Relaxed structures: PtPd2Ag6

Films of PtPd2Ag6 with (100) faces were cut to different thicknesses. Each has the bulk's composition, and bare surfaces. Indices refer to the conventional cell of the ordered crystal (C2/m). The in-plane lattice was held at the bulk's, and all atoms relaxed.

PtPd2Ag6 (C2/m), relaxed in PBEsol:
{"group": "C2/m", "cell": {"a": 8.891, "b": 4.002, "c": 8.471, "beta": 108.32}, "sites": [["Ag", "4i", 0.0028, 0, 0.336], ["Ag", "4i", 0.1659, 0.5, 0.8884], ["Ag", "4i", 0.1685, 0.5, 0.2247], ["Pd", "4i", 0.1656, 0.5, 0.5541], ["Pt", "2a", 0, 0, 0]]}

The (100) surface of PtPd2Ag6 (C2/m), 4.2 Å film, relaxed in r2SCAN:
9
Lattice="4.0508 0 0 0 8.552 0 0 0 15.8439" pbc="T T F"
Ag 0 0.001 6.531
Ag 0 5.729 6.531
Pd 0 2.865 6.613
Ag 2.025 1.438 7.922
Ag 2.025 4.291 7.922
Pt 2.025 7.141 7.922
Pd 0 2.865 9.231
Ag 0 0.001 9.313
Ag 0 5.729 9.313

The (100) surface of PtPd2Ag6 (C2/m), 4.2 Å film, relaxed in PBEsol:
9
Lattice="4.0017 0 0 0 8.4712 0 0 0 15.8439" pbc="T T F"
Ag 0 0.003 6.544
Ag 0 5.673 6.544
Pd 0 2.838 6.624
Ag 2.001 1.423 7.922
Ag 2.001 4.253 7.922
Pt 2.001 7.073 7.922
Pd 0 2.838 9.22
Ag 0 0.003 9.3
Ag 0 5.673 9.3

The (100) surface of PtPd2Ag6 (C2/m), 8.4 Å film, relaxed in r2SCAN:
18
Lattice="4.0508 0 0 0 8.552 0 0 0 20.0642" pbc="T T F"
Ag 0 5.721 6.513
Ag 0 8.547 6.528
Pd 0 2.854 6.64
Ag 2.025 4.282 7.844
Ag 2.025 1.437 7.88
Pt 2.025 7.138 7.878
Ag 0 0.033 9.336
Pd 0 2.858 9.334
Ag 0 5.715 9.316
Pd 2.025 1.461 10.73
Ag 2.025 4.286 10.728
Ag 2.025 7.156 10.749
Ag 0 0.037 12.22
Ag 0 2.882 12.184
Pt 0 5.733 12.187
Pd 2.025 1.465 13.425
Ag 2.025 4.324 13.537
Ag 2.025 7.15 13.551

The (100) surface of PtPd2Ag6 (C2/m), 8.4 Å film, relaxed in PBEsol:
18
Lattice="4.0017 0 0 0 8.4712 0 0 0 20.0642" pbc="T T F"
Ag 0 5.666 6.546
Ag 0 8.47 6.56
Pd 0 2.828 6.669
Ag 2.001 1.423 7.904
Ag 2.001 4.242 7.872
Pt 2.001 7.07 7.9
Ag 0 0.031 9.342
Pd 0 2.828 9.34
Ag 0 5.66 9.324
Pd 2.001 1.45 10.725
Ag 2.001 4.247 10.722
Ag 2.001 7.089 10.741
Ag 0 0.036 12.192
Ag 0 2.855 12.16
Pt 0 5.679 12.164
Pd 2.001 1.45 13.395
Ag 2.001 4.279 13.504
Ag 2.001 7.084 13.518

The (100) surface of PtPd2Ag6 (C2/m), 12.7 Å film, relaxed in r2SCAN:
27
Lattice="4.0508 0 0 0 8.552 0 0 0 24.2846" pbc="T T F"
Ag 0 0.014 6.501
Ag 0 5.737 6.499
Pd 0 2.864 6.626
Ag 2.025 4.292 7.822
Pt 2.025 7.15 7.844
Ag 2.025 1.445 7.861
Ag 0 0.04 9.309
Pd 0 2.864 9.32
Ag 0 5.719 9.299
Pd 2.025 1.45 10.731
Ag 2.025 4.282 10.713
Ag 2.025 7.151 10.72
Ag 0 2.863 12.124
Pt 0 5.73 12.142
Ag 0 0.045 12.16
Pd 2.025 1.458 13.554
Ag 2.025 4.309 13.564
Ag 2.025 7.178 13.571
Pd 0 0.044 14.965
Ag 0 2.868 14.975
Ag 0 5.741 14.986
Ag 2.025 1.462 16.423
Pt 2.025 4.31 16.44
Ag 2.025 7.168 16.462
Pd 0 0.044 17.659
Ag 0 2.894 17.783
Ag 0 5.722 17.786

The (100) surface of PtPd2Ag6 (C2/m), 12.7 Å film, relaxed in PBEsol:
27
Lattice="4.0017 0 0 0 8.4712 0 0 0 24.2846" pbc="T T F"
Ag 0 5.677 6.55
Ag 0 0.013 6.553
Pd 0 2.835 6.677
Ag 2.001 1.428 7.904
Ag 2.001 4.25 7.872
Pt 2.001 7.08 7.886
Ag 0 0.035 9.337
Pd 0 2.832 9.347
Ag 0 5.663 9.326
Pd 2.001 1.439 10.744
Ag 2.001 4.242 10.726
Ag 2.001 7.084 10.734
Ag 0 2.836 12.126
Pt 0 5.676 12.142
Ag 0 0.044 12.158
Pd 2.001 1.442 13.541
Ag 2.001 4.267 13.55
Ag 2.001 7.109 13.558
Pd 0 0.048 14.938
Ag 0 2.845 14.948
Ag 0 5.689 14.959
Ag 2.001 1.453 16.38
Pt 2.001 4.272 16.398
Ag 2.001 7.101 16.413
Pd 0 0.045 17.607
Ag 0 2.868 17.732
Ag 0 5.674 17.735

The (100) surface of PtPd2Ag6 (C2/m), 16.9 Å film, relaxed in r2SCAN:
36
Lattice="4.0508 0 0 0 8.552 0 0 0 28.5049" pbc="T T F"
Ag 0 0.004 6.484
Ag 0 5.728 6.472
Pd 0 2.856 6.609
Ag 2.025 1.438 7.843
Ag 2.025 4.284 7.805
Pt 2.025 7.138 7.828
Ag 0 0.032 9.293
Pd 0 2.849 9.302
Ag 0 5.712 9.271
Pd 2.025 1.451 10.715
Ag 2.025 4.28 10.691
Ag 2.025 7.147 10.699
Ag 0 0.043 12.144
Ag 0 2.862 12.103
Pt 0 5.731 12.115
Pd 2.025 1.457 13.535
Ag 2.025 4.308 13.54
Ag 2.025 7.179 13.548
Pd 0 0.04 14.97
Ag 0 2.87 14.957
Ag 0 5.74 14.965
Ag 2.025 1.454 16.36
Pt 2.025 4.318 16.39
Ag 2.025 7.187 16.402
Pd 0 0.046 17.79
Ag 0 2.902 17.806
Ag 0 5.769 17.814
Ag 2.025 1.465 19.212
Ag 2.025 4.337 19.234
Pd 2.025 7.2 19.203
Ag 0 0.059 20.662
Pt 0 2.91 20.676
Ag 0 5.764 20.7
Pd 2.025 7.192 21.896
Ag 2.025 1.492 22.021
Ag 2.025 4.321 22.033

The (100) surface of PtPd2Ag6 (C2/m), 16.9 Å film, relaxed in PBEsol:
36
Lattice="4.0017 0 0 0 8.4712 0 0 0 28.5049" pbc="T T F"
Ag 0 5.67 6.542
Ag 0 0.005 6.553
Pd 0 2.829 6.678
Ag 2.001 1.422 7.906
Ag 2.001 4.244 7.873
Pt 2.001 7.07 7.889
Ag 0 0.029 9.339
Pd 0 2.82 9.348
Ag 0 5.657 9.318
Pd 2.001 1.44 10.75
Ag 2.001 4.24 10.724
Ag 2.001 7.08 10.732
Ag 0 2.836 12.126
Pt 0 5.676 12.134
Ag 0 0.04 12.16
Pd 2.001 1.439 13.543
Ag 2.001 4.266 13.548
Ag 2.001 7.109 13.556
Ag 0 2.845 14.949
Pd 0 0.044 14.962
Ag 0 5.688 14.957
Ag 2.001 1.443 16.345
Pt 2.001 4.278 16.371
Ag 2.001 7.118 16.379
Pd 0 0.043 17.755
Ag 0 2.874 17.773
Ag 0 5.714 17.781
Ag 2.001 1.454 19.166
Ag 2.001 4.297 19.187
Pd 2.001 7.134 19.157
Ag 0 0.061 20.599
Pt 0 2.884 20.616
Ag 0 5.71 20.632
Pd 2.001 7.125 21.827
Ag 2.001 1.477 21.951
Ag 2.001 4.284 21.963
